Relaxed structures: Mg5PdIn

In Mg5PdIn, one In atom in 4 was replaced by Ag, Cd or Hg. All runs used one cell of 28 atoms, in which the atoms and the lattice relaxed.

Mg5PdIn (P4/mmm), relaxed in HISS:
{"group": "P4/mmm", "cell": {"a": 4.575, "c": 7.136}, "sites": [["In", "1c", 0.5, 0.5, 0], ["Mg", "1a", 0, 0, 0], ["Mg", "4i", 0, 0.5, 0.2936], ["Pd", "1b", 0, 0, 0.5]]}

Ag substituting for In in Mg5PdIn (P4/mmm), 1 in 4, relaxed in r2SCAN:
{"group": "I4/mmm", "cell": {"a": 9.115, "c": 14.06}, "sites": [["Ag", "2b", 0, 0, 0.5], ["In", "2a", 0, 0, 0], ["In", "4c", 0, 0.5, 0], ["Mg", "8h", 0.2498, 0.2498, 0], ["Mg", "16n", 0, 0.2431, 0.3564], ["Mg", "16n", 0, 0.2525, 0.1476], ["Pd", "8f", 0.25, 0.25, 0.25]]}

Ag substituting for In in Mg5PdIn (P4/mmm), 1 in 4, relaxed in PBEsol:
{"group": "I4/mmm", "cell": {"a": 9.079, "c": 14.031}, "sites": [["Ag", "2b", 0, 0, 0.5], ["In", "2a", 0, 0, 0], ["In", "4c", 0, 0.5, 0], ["Mg", "8h", 0.25, 0.25, 0], ["Mg", "16n", 0, 0.2425, 0.3562], ["Mg", "16n", 0, 0.2527, 0.1479], ["Pd", "8f", 0.25, 0.25, 0.25]]}

Ag substituting for In in Mg5PdIn (P4/mmm), 1 in 4, relaxed in HSE06:
{"group": "I4/mmm", "cell": {"a": 9.132, "c": 14.172}, "sites": [["Ag", "2a", 0, 0, 0], ["In", "2b", 0, 0, 0.5], ["In", "4c", 0, 0.5, 0], ["Mg", "8h", 0.2494, 0.2494, 0.5], ["Mg", "16n", 0, 0.2444, 0.1446], ["Mg", "16n", 0, 0.252, 0.3523], ["Pd", "8f", 0.25, 0.25, 0.25]]}

Cd substituting for In in Mg5PdIn (P4/mmm), 1 in 4, relaxed in r2SCAN:
{"group": "I4/mmm", "cell": {"a": 9.152, "c": 14.071}, "sites": [["Cd", "2a", 0, 0, 0], ["In", "2b", 0, 0, 0.5], ["In", "4c", 0, 0.5, 0], ["Mg", "8h", 0.2499, 0.2499, 0], ["Mg", "16n", 0, 0.2481, 0.1456], ["Mg", "16n", 0, 0.251, 0.3536], ["Pd", "8f", 0.25, 0.25, 0.25]]}

Cd substituting for In in Mg5PdIn (P4/mmm), 1 in 4, relaxed in PBEsol:
{"group": "I4/mmm", "cell": {"a": 9.115, "c": 14.046}, "sites": [["Cd", "2a", 0, 0, 0], ["In", "2b", 0, 0, 0.5], ["In", "4c", 0, 0.5, 0], ["Mg", "8h", 0.2499, 0.2499, 0], ["Mg", "16n", 0, 0.248, 0.1458], ["Mg", "16n", 0, 0.2508, 0.3533], ["Pd", "8f", 0.25, 0.25, 0.25]]}

Cd substituting for In in Mg5PdIn (P4/mmm), 1 in 4, relaxed in HSE06:
{"group": "I4/mmm", "cell": {"a": 9.167, "c": 14.183}, "sites": [["Cd", "2a", 0, 0, 0], ["In", "2b", 0, 0, 0.5], ["In", "4c", 0, 0.5, 0], ["Mg", "8h", 0.2498, 0.2498, 0.5], ["Mg", "16n", 0, 0.2493, 0.1464], ["Mg", "16n", 0, 0.2506, 0.3534], ["Pd", "8f", 0.25, 0.25, 0.25]]}

Hg substituting for In in Mg5PdIn (P4/mmm), 1 in 4, relaxed in r2SCAN:
{"group": "I4/mmm", "cell": {"a": 9.147, "c": 14.014}, "sites": [["Hg", "2a", 0, 0, 0], ["In", "2b", 0, 0, 0.5], ["In", "4c", 0, 0.5, 0], ["Mg", "8h", 0.2489, 0.2489, 0.5], ["Mg", "16n", 0, 0.2455, 0.1439], ["Mg", "16n", 0, 0.2518, 0.3529], ["Pd", "8f", 0.25, 0.25, 0.25]]}

Hg substituting for In in Mg5PdIn (P4/mmm), 1 in 4, relaxed in PBEsol:
{"group": "I4/mmm", "cell": {"a": 9.112, "c": 13.996}, "sites": [["Hg", "2b", 0, 0, 0.5], ["In", "2a", 0, 0, 0], ["In", "4c", 0, 0.5, 0], ["Mg", "8h", 0.2491, 0.2491, 0], ["Mg", "16n", 0, 0.2455, 0.3555], ["Mg", "16n", 0, 0.2518, 0.1473], ["Pd", "8f", 0.25, 0.25, 0.25]]}

Hg substituting for In in Mg5PdIn (P4/mmm), 1 in 4, relaxed in HSE06:
{"group": "I4/mmm", "cell": {"a": 9.162, "c": 14.121}, "sites": [["Hg", "2a", 0, 0, 0], ["In", "2b", 0, 0, 0.5], ["In", "4c", 0, 0.5, 0], ["Mg", "8h", 0.2489, 0.2489, 0.5], ["Mg", "16n", 0, 0.2463, 0.1448], ["Mg", "16n", 0, 0.2518, 0.3527], ["Pd", "8f", 0.25, 0.25, 0.25]]}

Hg substituting for In in Mg5PdIn (P4/mmm), 1 in 4, relaxed in HISS:
{"group": "I4/mmm", "cell": {"a": 9.165, "c": 14.124}, "sites": [["Hg", "2b", 0, 0, 0.5], ["In", "2a", 0, 0, 0], ["In", "4c", 0, 0.5, 0], ["Mg", "8h", 0.2488, 0.2488, 0], ["Mg", "16n", 0, 0.2464, 0.3555], ["Mg", "16n", 0, 0.2518, 0.1469], ["Pd", "8f", 0.25, 0.25, 0.25]]}
